Relaxed structures: Hf6PtSn

Biaxial strain was applied to Hf6PtSn in the (0001) plane. Positive strain is tensile. Indices refer to the conventional cell of the ordered crystal (P-3). On the cubic axes of the simpler crystal in which Sn and Pt aren't told apart, (0001) is of the type {111}. The atoms and the rest of the lattice relaxed, so that the only stress is the imposed one.

Hf6PtSn (P-3), +1.5% biaxial strain in the (0001) plane, relaxed in r2SCAN (VASP):
{"group": "P-3", "cell": {"a": 7.835, "c": 9.381}, "sites": [["Hf", "6g", 0.011, 0.7557, 0.7397], ["Hf", "6g", 0.081, 0.6705, 0.4229], ["Hf", "6g", 0.0891, 0.4272, 0.9089], ["Pt", "1b", 0, 0, 0.5], ["Pt", "2d", "1/3", "2/3", 0.6645], ["Sn", "1a", 0, 0, 0], ["Sn", "2d", "1/3", "2/3", 0.1697]]}

Hf6PtSn (P-3), +1.5% biaxial strain in the (0001) plane, relaxed in PBEsol (VASP):
{"group": "P-3", "cell": {"a": 7.765, "c": 9.29}, "sites": [["Hf", "6g", 0.0104, 0.2558, 0.2598], ["Hf", "6g", 0.0788, 0.4093, 0.5779], ["Hf", "6g", 0.0887, 0.6618, 0.0904], ["Pt", "1b", 0, 0, 0.5], ["Pt", "2d", "1/3", "2/3", 0.337], ["Sn", "1a", 0, 0, 0], ["Sn", "2d", "1/3", "2/3", 0.8293]]}

Hf6PtSn (P-3), +3% biaxial strain in the (0001) plane, relaxed in r2SCAN (VASP):
{"group": "P-3", "cell": {"a": 7.951, "c": 9.268}, "sites": [["Hf", "6g", 0.0102, 0.2526, 0.7397], ["Hf", "6g", 0.0833, 0.4126, 0.4237], ["Hf", "6g", 0.09, 0.6608, 0.9074], ["Pt", "1b", 0, 0, 0.5], ["Pt", "2d", "1/3", "2/3", 0.6647], ["Sn", "1a", 0, 0, 0], ["Sn", "2d", "1/3", "2/3", 0.1695]]}

Hf6PtSn (P-3), +3% biaxial strain in the (0001) plane, relaxed in PBEsol (VASP):
{"group": "P-3", "cell": {"a": 7.88, "c": 9.174}, "sites": [["Hf", "6g", 0.0104, 0.7557, 0.2598], ["Hf", "6g", 0.0807, 0.6701, 0.5772], ["Hf", "6g", 0.0891, 0.4281, 0.0914], ["Pt", "1b", 0, 0, 0.5], ["Pt", "2d", "1/3", "2/3", 0.3369], ["Sn", "1a", 0, 0, 0], ["Sn", "2d", "1/3", "2/3", 0.8294]]}

Hf6PtSn (P-3), +4.5% biaxial strain in the (0001) plane, relaxed in r2SCAN (VASP):
{"group": "P-3", "cell": {"a": 8.066, "c": 9.156}, "sites": [["Hf", "6g", 0.009, 0.7597, 0.2602], ["Hf", "6g", 0.0866, 0.6713, 0.5752], ["Hf", "6g", 0.0912, 0.4317, 0.0945], ["Pt", "1b", 0, 0, 0.5], ["Pt", "2d", "1/3", "2/3", 0.3357], ["Sn", "1a", 0, 0, 0], ["Sn", "2d", "1/3", "2/3", 0.831]]}

Hf6PtSn (P-3), +4.5% biaxial strain in the (0001) plane, relaxed in PBEsol (VASP):
{"group": "P-3", "cell": {"a": 7.995, "c": 9.062}, "sites": [["Hf", "6g", 0.0093, 0.7573, 0.7405], ["Hf", "6g", 0.0826, 0.6704, 0.4235], ["Hf", "6g", 0.0901, 0.4303, 0.907], ["Pt", "1b", 0, 0, 0.5], ["Pt", "2d", "1/3", "2/3", 0.6634], ["Sn", "1a", 0, 0, 0], ["Sn", "2d", "1/3", "2/3", 0.1703]]}

Hf6PtSn (P-3), +4.5% biaxial strain in the (0001) plane, other dimensions held, relaxed in r2SCAN (VASP):
{"group": "P-3", "cell": {"a": 8.066, "c": 9.499}, "sites": [["Hf", "6g", 0.0114, 0.7596, 0.2625], ["Hf", "6g", 0.0841, 0.6714, 0.5756], ["Hf", "6g", 0.0919, 0.432, 0.0944], ["Pt", "1b", 0, 0, 0.5], ["Pt", "2d", "1/3", "2/3", 0.334], ["Sn", "1a", 0, 0, 0], ["Sn", "2d", "1/3", "2/3", 0.8312]]}

Hf6PtSn (P-3), +4.5% biaxial strain in the (0001) plane, other dimensions held, relaxed in PBEsol (VASP):
{"group": "P-3", "cell": {"a": 7.995, "c": 9.412}, "sites": [["Hf", "6g", 0.012, 0.7578, 0.738], ["Hf", "6g", 0.082, 0.6711, 0.4237], ["Hf", "6g", 0.0909, 0.431, 0.9069], ["Pt", "1b", 0, 0, 0.5], ["Pt", "2d", "1/3", "2/3", 0.6641], ["Sn", "1a", 0, 0, 0], ["Sn", "2d", "1/3", "2/3", 0.1702]]}
